Relaxed structures: MgAl2HfO6

In MgAl2HfO6, every Al atom was replaced by Sc or In. Each began in the structure of MgAl2HfO6, and the atoms and the lattice relaxed within its symmetry.

MgAl2HfO6 (P-3m1), unstable to distortion according to a learned potential, relaxed in PBEsol:
{"group": "P-3m1", "cell": {"a": 3.281, "c": 11.262}, "sites": [["Al", "2d", "1/3", "2/3", 0.2554], ["Hf", "1a", 0, 0, 0], ["Mg", "1b", 0, 0, 0.5], ["O", "2c", 0, 0, 0.2174], ["O", "2d", "1/3", "2/3", 0.0771], ["O", "2d", "1/3", "2/3", 0.4066]]}

MgSc2HfO6 (P-3m1), unstable to distortion according to a learned potential, relaxed in PBEsol:
{"group": "P-3m1", "cell": {"a": 3.428, "c": 11.826}, "sites": [["Hf", "1a", 0, 0, 0], ["Mg", "1b", 0, 0, 0.5], ["O", "2c", 0, 0, 0.2122], ["O", "2d", "1/3", "2/3", 0.0659], ["O", "2d", "1/3", "2/3", 0.4132], ["Sc", "2d", "1/3", "2/3", 0.2538]]}

MgIn2HfO6 (P-3m1), relaxed in PBEsol:
{"group": "P-3m1", "cell": {"a": 3.476, "c": 12.054}, "sites": [["Hf", "1a", 0, 0, 0], ["In", "2d", "1/3", "2/3", 0.2529], ["Mg", "1b", 0, 0, 0.5], ["O", "2c", 0, 0, 0.1987], ["O", "2d", "1/3", "2/3", 0.0637], ["O", "2d", "1/3", "2/3", 0.4185]]}

MgSc2HfO6 (P-3m1), held on the lattice of MgAl2HfO6, relaxed in r2SCAN:
{"group": "P-3m1", "cell": {"a": 3.274, "c": 11.301}, "sites": [["Hf", "1a", 0, 0, 0], ["Mg", "1b", 0, 0, 0.5], ["O", "2c", 0, 0, 0.213], ["O", "2d", "1/3", "2/3", 0.0702], ["O", "2d", "1/3", "2/3", 0.4204], ["Sc", "2d", "1/3", "2/3", 0.2582]]}

MgSc2HfO6 (P-3m1), held on the lattice of MgAl2HfO6, relaxed in PBEsol:
{"group": "P-3m1", "cell": {"a": 3.281, "c": 11.262}, "sites": [["Hf", "1a", 0, 0, 0], ["Mg", "1b", 0, 0, 0.5], ["O", "2c", 0, 0, 0.2125], ["O", "2d", "1/3", "2/3", 0.0699], ["O", "2d", "1/3", "2/3", 0.4203], ["Sc", "2d", "1/3", "2/3", 0.2575]]}
